Relaxed structures: ScInN2

Biaxial strain was applied to ScInN2 in the (001) plane. Positive strain is tensile. Indices refer to the conventional cell of the ordered crystal (C2/m). On the cubic axes of the simpler crystal in which Sc and In aren't told apart, (001) is of the type {331}. The atoms and the rest of the lattice relaxed, so that the only stress is the imposed one.

ScInN2 (C2/m), -2% biaxial strain in the (001) plane, relaxed in PBEsol (VASP):
{"group": "C2/m", "cell": {"a": 13.823, "b": 3.183, "c": 6.487, "beta": 103.35}, "sites": [["In", "2c", 0, 0, 0.5], ["In", "4i", 0.1662, 0.5, 0.3259], ["N", "4i", 0.0025, 0.5, 0.7622], ["N", "4i", 0.1664, 0, 0.5842], ["N", "4i", 0.1671, 0, 0.066], ["Sc", "2a", 0, 0, 0], ["Sc", "4i", 0.167, 0.5, 0.8325]]}

ScInN2 (C2/m), -1% biaxial strain in the (001) plane, relaxed in PBEsol (VASP):
{"group": "C2/m", "cell": {"a": 13.964, "b": 3.215, "c": 6.445, "beta": 103.45}, "sites": [["In", "2c", 0, 0, 0.5], ["In", "4i", 0.1662, 0.5, 0.3261], ["N", "4i", 0.0028, 0.5, 0.7623], ["N", "4i", 0.1663, 0, 0.5839], ["N", "4i", 0.1671, 0, 0.0664], ["Sc", "2a", 0, 0, 0], ["Sc", "4i", 0.1668, 0.5, 0.8324]]}

ScInN2 (C2/m), +1% biaxial strain in the (001) plane, relaxed in PBEsol (VASP):
{"group": "C2/m", "cell": {"a": 14.246, "b": 3.28, "c": 6.372, "beta": 103.71}, "sites": [["In", "2c", 0, 0, 0.5], ["In", "4i", 0.1662, 0.5, 0.3266], ["N", "4i", 0.0035, 0.5, 0.7625], ["N", "4i", 0.1661, 0, 0.5834], ["N", "4i", 0.167, 0, 0.0671], ["Sc", "2a", 0, 0, 0], ["Sc", "4i", 0.1665, 0.5, 0.8322]]}

ScInN2 (C2/m), +2% biaxial strain in the (001) plane, relaxed in PBEsol (VASP):
{"group": "C2/m", "cell": {"a": 14.387, "b": 3.313, "c": 6.34, "beta": 103.87}, "sites": [["In", "2c", 0, 0, 0.5], ["In", "4i", 0.1663, 0.5, 0.3269], ["N", "4i", 0.004, 0.5, 0.7627], ["N", "4i", 0.166, 0, 0.5831], ["N", "4i", 0.167, 0, 0.0674], ["Sc", "2a", 0, 0, 0], ["Sc", "4i", 0.1662, 0.5, 0.8322]]}

ScInN2 (C2/m), +2% biaxial strain in the (001) plane, other dimensions held, relaxed in PBEsol (VASP):
{"group": "C2/m", "cell": {"a": 14.387, "b": 3.313, "c": 6.414, "beta": 103.83}, "sites": [["In", "2c", 0, 0, 0.5], ["In", "4i", 0.1663, 0.5, 0.3272], ["N", "4i", 0.0037, 0.5, 0.7629], ["N", "4i", 0.166, 0, 0.5833], ["N", "4i", 0.167, 0, 0.0672], ["Sc", "2a", 0, 0, 0], ["Sc", "4i", 0.1663, 0.5, 0.833]]}
